Computed properties of LuTiZr6 (P-6m2)

LuTiZr6 was built from ScHfZr6 (P-6m2) by replacing Hf by Ti, then replacing Sc by Lu.

Method
The geometry is from r2SCAN (VASP, 500 eV cutoff) under symmetry constraints. Single-point runs followed with the hybrid HSE06 (VASP). Values from PBEsol (VASP) and the machine-learned potential MACE-MPA-0 follow a separate relaxation.

Computing times, on virtual CPUs of a shared Intel Xeon server
Method | k-points | One run
r2SCAN (VASP) | 6×6×7 | not given
r2SCAN (GPAW) | 6×6×7 | 8.1 min on 4 CPUs
PBEsol (VASP) | 6×6×7 | not given
SCAN+rVV10 (VASP) | 6×6×7 | not given
SCAN (GPAW) | 6×6×7 | 7.3 min on 4 CPUs
HSE06 (VASP) | 6×6×6 | not given
MACE-MPA-0 | n/a | under 1 s on 1 CPU
PBEsol+DMFT (w2dynamics) | 6×6×6 | not given
One run is the wall time to compute the 8-atom cell from scratch, at fixed geometry with those k-points, plus any analysis of its bands, orbitals and charges, which differs between methods. HSE06 (VASP) takes its exact exchange from every second k-point along each axis. DMFT's k-points and times are for primitive cells, which can have fewer atoms, and one run covers its bands and all the iterations of its loop.

HSE06 tends to make a metal's bands too wide and its moments too large, so a GGA is often nearer to measurement. The density of states is a broadened average over interpolated bands, and can be 20% or more from the value at the Fermi level itself.

Structure
data_LuTiZr6
_symmetry_space_group_name_H-M 'P-6m2'
_symmetry_Int_Tables_number 187
_cell_length_a 6.482
_cell_length_b 6.482
_cell_length_c 5.101
_cell_angle_alpha 90
_cell_angle_beta 90
_cell_angle_gamma 120
loop_
_atom_site_label
_atom_site_fract_x
_atom_site_fract_y
_atom_site_fract_z
Lu1 0.6667 0.3333 0
Zr1 0.1629 0.3258 0
Zr2 0.0043 0.5021 0.5
Ti1 0 0 0.5

Properties
Property | Method and value
Formation energy (eV/atom) | r2SCAN gives 0.034, PBEsol gives 0.033, MACE-MPA-0 gives 0.048
Volume per atom (Å³) | r2SCAN gives 23.20, PBEsol gives 22.20, MACE-MPA-0 gives 22.98
Bulk modulus (GPa) | MACE-MPA-0 gives 86
Density of states at E_F (states/eV per atom) | r2SCAN gives 0.70, HSE06 gives 0.48, PBEsol gives 0.79

It has no band gap in r2SCAN, and the states at the Fermi level are mainly Zr d and Ti d. It has none in HSE06 either. Dynamical mean-field theory (PBEsol+DMFT in w2dynamics; U = 3.7 eV and J = 0.57 eV on Ti d; no 4f states) describes the paramagnet at 600 K. Such results depend on U and J. The paramagnet is a Fermi liquid. It has a mass enhancement of 1.0 and no large unscreened d moment.

Stability
At 0 K, MACE-MPA-0 finds no imaginary vibration in a supercell of 64 atoms. In r2SCAN it is unstable against its elements.